Relaxed structures: MnCo7

In MnCo7, every Mn atom was replaced by V or Fe. Each began in the structure of MnCo7, and the atoms and the lattice relaxed within its symmetry.

MnCo7 (P-6m2), spin-polarized, relaxed in HSE06 (doubtful):
{"group": "P-6m2", "cell": {"a": 5.116, "c": 4.475}, "sites": [["Co", "1d", "1/3", "2/3", 0.5], ["Co", "3j", 0.5009, 0.0018, 0], ["Co", "3k", 0.3357, 0.1678, 0.5], ["Mn", "1a", 0, 0, 0]]}

FeCo7 (P-6m2), spin-polarized, relaxed in r2SCAN:
{"group": "P-6m2", "cell": {"a": 4.944, "c": 4.088}, "sites": [["Co", "1d", "1/3", "2/3", 0.5], ["Co", "3j", 0.0004, 0.5002, 0], ["Co", "3k", 0.3357, 0.1679, 0.5], ["Fe", "1a", 0, 0, 0]]}
